Relaxed structures: CoAl

Films of CoAl with (110) faces were cut to different thicknesses. Each has the bulk's composition, and bare surfaces. The in-plane lattice was held at the bulk's, and all atoms relaxed.

The (110) surface of CoAl (Pm-3m), 6.0 Å film, relaxed in PBE (GPAW):
6
Lattice="2.857 0 0 0 4.0404 0 0 0 17.0319" pbc="T T F"
Al 0 2.02 6.414
Co 1.428 0 6.57
Al 0 0 8.516
Co 1.428 2.02 8.516
Co 1.428 0 10.462
Al 0 2.02 10.618
